Relaxed structures: Nb5Si2P

In Nb5Si2P, one Si atom in 8 was replaced by Zn or Ge. All runs used one cell of 32 atoms, in which the atoms and the lattice relaxed.

Nb5Si2P (Fmmm), relaxed in r2SCAN:
{"group": "Fmmm", "cell": {"a": 9.242, "b": 9.245, "c": 11.851}, "sites": [["Nb", "8e", 0.25, 0.25, 0], ["Nb", "16m", 0, 0.1664, 0.3501], ["Nb", "16n", 0.1662, 0, 0.1501], ["P", "8f", 0.25, 0.25, 0.25], ["Si", "8g", 0.1291, 0, 0.5], ["Si", "8h", 0, 0.129, 0]]}

Nb5Si2P (Fmmm), relaxed in PBEsol:
{"group": "Fmmm", "cell": {"a": 9.181, "b": 9.181, "c": 11.785}, "sites": [["Nb", "8e", 0.25, 0.25, 0], ["Nb", "16m", 0, 0.1663, 0.3494], ["Nb", "16n", 0.1661, 0, 0.1507], ["P", "8f", 0.25, 0.25, 0.25], ["Si", "8g", 0.1297, 0, 0.5], ["Si", "8h", 0, 0.1295, 0]]}

Nb5Si2P (Fmmm), relaxed in r2SCAN+rVV10:
{"group": "Fmmm", "cell": {"a": 9.225, "b": 9.227, "c": 11.825}, "sites": [["Nb", "8e", 0.25, 0.25, 0], ["Nb", "16m", 0, 0.1663, 0.35], ["Nb", "16n", 0.1661, 0, 0.1503], ["P", "8f", 0.25, 0.25, 0.25], ["Si", "8g", 0.1292, 0, 0.5], ["Si", "8h", 0, 0.1291, 0]]}

Nb5Si2P (Fmmm), relaxed in HSE06:
{"group": "Fmmm", "cell": {"a": 9.196, "b": 9.201, "c": 11.799}, "sites": [["Nb", "8e", 0.25, 0.25, 0], ["Nb", "16m", 0, 0.1664, 0.3499], ["Nb", "16n", 0.1662, 0, 0.1504], ["P", "8f", 0.25, 0.25, 0.25], ["Si", "8g", 0.1295, 0, 0.5], ["Si", "8h", 0, 0.1293, 0]]}

Nb5Si2P (Fmmm), relaxed in HISS:
{"group": "Fmmm", "cell": {"a": 9.171, "b": 9.178, "c": 11.762}, "sites": [["Nb", "8e", 0.25, 0.25, 0], ["Nb", "16m", 0, 0.1665, 0.3501], ["Nb", "16n", 0.1663, 0, 0.1502], ["P", "8f", 0.25, 0.25, 0.25], ["Si", "8g", 0.1292, 0, 0.5], ["Si", "8h", 0, 0.129, 0]]}

Zn substituting for Si in Nb5Si2P (Fmmm), 1 in 8, relaxed in r2SCAN:
{"group": "Cmm2", "cell": {"a": 9.251, "b": 11.864, "c": 9.249}, "sites": [["Nb", "4d", 0.2483, 0, 0.001], ["Nb", "4d", 0.2498, 0.5, 0.4998], ["Nb", "4e", 0, 0.1495, 0.5835], ["Nb", "4e", 0, 0.1501, 0.9161], ["Nb", "4e", 0, 0.3476, 0.0861], ["Nb", "4e", 0, 0.3506, 0.4167], ["Nb", "8f", 0.1665, 0.1502, 0.2504], ["Nb", "8f", 0.1677, 0.3484, 0.748], ["P", "4c", 0.25, 0.25, 0.4997], ["P", "4c", 0.25, 0.25, 0.9989], ["Si", "2a", 0, 0, 0.1215], ["Si", "2a", 0, 0, 0.3788], ["Si", "2b", 0, 0.5, 0.6244], ["Si", "4d", 0.1286, 0.5, 0.2488], ["Si", "4d", 0.1301, 0, 0.7503], ["Zn", "2b", 0, 0.5, 0.8802]]}

Zn substituting for Si in Nb5Si2P (Fmmm), 1 in 8, relaxed in PBEsol:
{"group": "Cmm2", "cell": {"a": 9.187, "b": 11.797, "c": 9.186}, "sites": [["Nb", "4d", 0.2485, 0, 0.0008], ["Nb", "4d", 0.2497, 0.5, 0.4997], ["Nb", "4e", 0, 0.1501, 0.5836], ["Nb", "4e", 0, 0.1506, 0.9161], ["Nb", "4e", 0, 0.3472, 0.0859], ["Nb", "4e", 0, 0.3501, 0.4168], ["Nb", "8f", 0.1665, 0.1507, 0.2504], ["Nb", "8f", 0.1676, 0.348, 0.7481], ["P", "4c", 0.25, 0.25, 0.4997], ["P", "4c", 0.25, 0.25, 0.999], ["Si", "2a", 0, 0, 0.121], ["Si", "2a", 0, 0, 0.3793], ["Si", "2b", 0, 0.5, 0.624], ["Si", "4d", 0.1291, 0.5, 0.2488], ["Si", "4d", 0.1305, 0, 0.7503], ["Zn", "2b", 0, 0.5, 0.8804]]}

Zn substituting for Si in Nb5Si2P (Fmmm), 1 in 8, relaxed in r2SCAN+rVV10:
{"group": "Cmm2", "cell": {"a": 9.233, "b": 11.839, "c": 9.231}, "sites": [["Nb", "4d", 0.2484, 0, 0.0009], ["Nb", "4d", 0.2498, 0.5, 0.4998], ["Nb", "4e", 0, 0.1496, 0.5836], ["Nb", "4e", 0, 0.1502, 0.916], ["Nb", "4e", 0, 0.3475, 0.0861], ["Nb", "4e", 0, 0.3505, 0.4167], ["Nb", "8f", 0.1664, 0.1503, 0.2504], ["Nb", "8f", 0.1675, 0.3483, 0.7481], ["P", "4c", 0.25, 0.25, 0.4997], ["P", "4c", 0.25, 0.25, 0.9989], ["Si", "2a", 0, 0, 0.1214], ["Si", "2a", 0, 0, 0.3789], ["Si", "2b", 0, 0.5, 0.6244], ["Si", "4d", 0.1287, 0.5, 0.2488], ["Si", "4d", 0.1301, 0, 0.7503], ["Zn", "2b", 0, 0.5, 0.8802]]}

Zn substituting for Si in Nb5Si2P (Fmmm), 1 in 8, relaxed in HSE06:
{"group": "Cmm2", "cell": {"a": 9.208, "b": 11.814, "c": 9.206}, "sites": [["Nb", "4d", 0.2479, 0, 0.0012], ["Nb", "4d", 0.2498, 0.5, 0.4997], ["Nb", "4e", 0, 0.1498, 0.5835], ["Nb", "4e", 0, 0.1504, 0.9161], ["Nb", "4e", 0, 0.347, 0.0865], ["Nb", "4e", 0, 0.3503, 0.4166], ["Nb", "8f", 0.1665, 0.1505, 0.2504], ["Nb", "8f", 0.1678, 0.348, 0.7478], ["P", "4c", 0.25, 0.25, 0.4996], ["P", "4c", 0.25, 0.25, 0.9988], ["Si", "2a", 0, 0, 0.1214], ["Si", "2a", 0, 0, 0.3791], ["Si", "2b", 0, 0.5, 0.624], ["Si", "4d", 0.1289, 0.5, 0.2487], ["Si", "4d", 0.1305, 0, 0.7503], ["Zn", "2b", 0, 0.5, 0.8807]]}

Zn substituting for Si in Nb5Si2P (Fmmm), 1 in 8, relaxed in HISS:
{"group": "Cmm2", "cell": {"a": 9.183, "b": 11.781, "c": 9.182}, "sites": [["Nb", "4d", 0.2479, 0, 0.0012], ["Nb", "4d", 0.2498, 0.5, 0.4997], ["Nb", "4e", 0, 0.1497, 0.5835], ["Nb", "4e", 0, 0.1502, 0.9161], ["Nb", "4e", 0, 0.3472, 0.0865], ["Nb", "4e", 0, 0.3505, 0.4167], ["Nb", "8f", 0.1666, 0.1504, 0.2503], ["Nb", "8f", 0.1678, 0.348, 0.7478], ["P", "4c", 0.25, 0.25, 0.4996], ["P", "4c", 0.25, 0.25, 0.9988], ["Si", "2a", 0, 0, 0.1216], ["Si", "2a", 0, 0, 0.3788], ["Si", "2b", 0, 0.5, 0.6243], ["Si", "4d", 0.1287, 0.5, 0.2488], ["Si", "4d", 0.1303, 0, 0.7503], ["Zn", "2b", 0, 0.5, 0.8802]]}

Ge substituting for Si in Nb5Si2P (Fmmm), 1 in 8, relaxed in r2SCAN:
{"group": "Cmm2", "cell": {"a": 9.253, "b": 11.869, "c": 9.256}, "sites": [["Ge", "2b", 0, 0.5, 0.8816], ["Nb", "4d", 0.2483, 0, 0.0011], ["Nb", "4d", 0.2499, 0, 0.5], ["Nb", "4e", 0, 0.1497, 0.9167], ["Nb", "4e", 0, 0.1499, 0.5837], ["Nb", "4e", 0, 0.3473, 0.0873], ["Nb", "4e", 0, 0.3497, 0.4158], ["Nb", "8f", 0.1663, 0.15, 0.2502], ["Nb", "8f", 0.1673, 0.3489, 0.7475], ["P", "4c", 0.25, 0.25, 0.4995], ["P", "4c", 0.25, 0.25, 0.9997], ["Si", "2a", 0, 0, 0.1218], ["Si", "2a", 0, 0, 0.3794], ["Si", "2b", 0, 0.5, 0.6185], ["Si", "4d", 0.1292, 0.5, 0.25], ["Si", "4d", 0.1293, 0, 0.7502]]}

Ge substituting for Si in Nb5Si2P (Fmmm), 1 in 8, relaxed in PBEsol:
{"group": "Cmm2", "cell": {"a": 9.191, "b": 11.802, "c": 9.193}, "sites": [["Ge", "2b", 0, 0.5, 0.882], ["Nb", "4d", 0.2483, 0, 0.001], ["Nb", "4d", 0.2498, 0, 0.5], ["Nb", "4e", 0, 0.1503, 0.9165], ["Nb", "4e", 0, 0.1505, 0.5838], ["Nb", "4e", 0, 0.3469, 0.0871], ["Nb", "4e", 0, 0.349, 0.4158], ["Nb", "8f", 0.1663, 0.1506, 0.2502], ["Nb", "8f", 0.1671, 0.3485, 0.7477], ["P", "4c", 0.25, 0.25, 0.4996], ["P", "4c", 0.25, 0.25, 0.9997], ["Si", "2a", 0, 0, 0.1213], ["Si", "2a", 0, 0, 0.3799], ["Si", "2b", 0, 0.5, 0.6181], ["Si", "4d", 0.1296, 0.5, 0.2499], ["Si", "4d", 0.1298, 0, 0.7502]]}

Ge substituting for Si in Nb5Si2P (Fmmm), 1 in 8, relaxed in r2SCAN+rVV10:
{"group": "Cmm2", "cell": {"a": 9.235, "b": 11.844, "c": 9.238}, "sites": [["Ge", "2b", 0, 0.5, 0.8816], ["Nb", "4d", 0.2483, 0, 0.001], ["Nb", "4d", 0.2499, 0, 0.5], ["Nb", "4e", 0, 0.1498, 0.9166], ["Nb", "4e", 0, 0.15, 0.5838], ["Nb", "4e", 0, 0.3472, 0.0873], ["Nb", "4e", 0, 0.3495, 0.4157], ["Nb", "8f", 0.1663, 0.1501, 0.2502], ["Nb", "8f", 0.1672, 0.3488, 0.7476], ["P", "4c", 0.25, 0.25, 0.4995], ["P", "4c", 0.25, 0.25, 0.9997], ["Si", "2a", 0, 0, 0.1217], ["Si", "2a", 0, 0, 0.3794], ["Si", "2b", 0, 0.5, 0.6185], ["Si", "4d", 0.1292, 0.5, 0.2499], ["Si", "4d", 0.1293, 0, 0.7502]]}

Ge substituting for Si in Nb5Si2P (Fmmm), 1 in 8, relaxed in HSE06:
{"group": "Cmm2", "cell": {"a": 9.209, "b": 11.817, "c": 9.209}, "sites": [["Ge", "2b", 0, 0.5, 0.8818], ["Nb", "4d", 0.2482, 0, 0.0011], ["Nb", "4d", 0.2498, 0, 0.5001], ["Nb", "4e", 0, 0.15, 0.9167], ["Nb", "4e", 0, 0.1502, 0.5836], ["Nb", "4e", 0, 0.3471, 0.0871], ["Nb", "4e", 0, 0.3494, 0.4158], ["Nb", "8f", 0.1664, 0.1502, 0.2502], ["Nb", "8f", 0.1673, 0.3487, 0.7476], ["P", "4c", 0.25, 0.25, 0.4995], ["P", "4c", 0.25, 0.25, 0.9997], ["Si", "2a", 0, 0, 0.1215], ["Si", "2a", 0, 0, 0.3797], ["Si", "2b", 0, 0.5, 0.6182], ["Si", "4d", 0.1294, 0.5, 0.25], ["Si", "4d", 0.1295, 0, 0.7502]]}

Ge substituting for Si in Nb5Si2P (Fmmm), 1 in 8, relaxed in HISS:
{"group": "Cmm2", "cell": {"a": 9.186, "b": 11.78, "c": 9.184}, "sites": [["Ge", "2b", 0, 0.5, 0.8814], ["Nb", "4d", 0.2483, 0, 0.0011], ["Nb", "4d", 0.2499, 0, 0.5001], ["Nb", "4e", 0, 0.1498, 0.9168], ["Nb", "4e", 0, 0.15, 0.5835], ["Nb", "4e", 0, 0.3474, 0.087], ["Nb", "4e", 0, 0.3496, 0.4159], ["Nb", "8f", 0.1665, 0.1499, 0.2502], ["Nb", "8f", 0.1674, 0.349, 0.7477], ["P", "4c", 0.25, 0.25, 0.4995], ["P", "4c", 0.25, 0.25, 0.9997], ["Si", "2a", 0, 0, 0.1218], ["Si", "2a", 0, 0, 0.3795], ["Si", "2b", 0, 0.5, 0.6185], ["Si", "4d", 0.1291, 0.5, 0.25], ["Si", "4d", 0.1292, 0, 0.7502]]}
